Relaxed structures: Sb2Pb2O7

In Sb2Pb2O7, every Sb atom was replaced by P, As or Y. Each began in the structure of Sb2Pb2O7, and the atoms and the lattice relaxed within its symmetry.

Sb2Pb2O7 (Fd-3m), unstable to distortion according to a learned potential, relaxed in r2SCAN (VASP):
{"group": "Fd-3m", "origin": 2, "cell": {"a": 10.716}, "sites": [["O", "8b", 0.125, 0.125, 0.625], ["O", "48f", 0.0655, 0.375, 0.375], ["Pb", "16d", 0, 0, 0.5], ["Sb", "16c", 0, 0, 0]]}

P2Pb2O7 (Fd-3m), unstable to distortion according to a learned potential, relaxed in PBE (VASP):
{"group": "Fd-3m", "origin": 2, "cell": {"a": 10.077}, "sites": [["O", "8b", 0.125, 0.125, 0.625], ["O", "48f", 0.0599, 0.375, 0.375], ["P", "16c", 0, 0, 0], ["Pb", "16d", 0, 0, 0.5]]}

As2Pb2O7 (Fd-3m), unstable to distortion according to a learned potential, relaxed in PBE (VASP):
{"group": "Fd-3m", "origin": 2, "cell": {"a": 10.454}, "sites": [["As", "16d", 0, 0, 0.5], ["O", "8a", 0.125, 0.125, 0.125], ["O", "48f", 0.0654, 0.375, 0.875], ["Pb", "16c", 0, 0, 0]]}

Y2Pb2O7 (Fd-3m), unstable to distortion according to a learned potential, relaxed in r2SCAN (VASP):
{"group": "Fd-3m", "origin": 2, "cell": {"a": 10.695}, "sites": [["O", "8a", 0.125, 0.125, 0.125], ["O", "48f", 0.1159, 0.375, 0.875], ["Pb", "16c", 0, 0, 0], ["Y", "16d", 0, 0, 0.5]]}

Y2Pb2O7 (Fd-3m), unstable to distortion according to a learned potential, relaxed in PBE (VASP):
{"group": "Fd-3m", "origin": 2, "cell": {"a": 10.818}, "sites": [["O", "8b", 0.125, 0.125, 0.625], ["O", "48f", 0.1136, 0.375, 0.375], ["Pb", "16d", 0, 0, 0.5], ["Y", "16c", 0, 0, 0]]}

Y2Pb2O7 (Fd-3m), held on the lattice of Sb2Pb2O7, relaxed in r2SCAN (VASP):
{"group": "Fd-3m", "origin": 2, "cell": {"a": 10.716}, "sites": [["O", "8a", 0.125, 0.125, 0.125], ["O", "48f", 0.1157, 0.375, 0.875], ["Pb", "16c", 0, 0, 0], ["Y", "16d", 0, 0, 0.5]]}

Y2Pb2O7 (Fd-3m), held on the lattice of Sb2Pb2O7, relaxed in PBE (VASP):
{"group": "Fd-3m", "origin": 2, "cell": {"a": 10.858}, "sites": [["O", "8b", 0.125, 0.125, 0.625], ["O", "48f", 0.1132, 0.375, 0.375], ["Pb", "16d", 0, 0, 0.5], ["Y", "16c", 0, 0, 0]]}
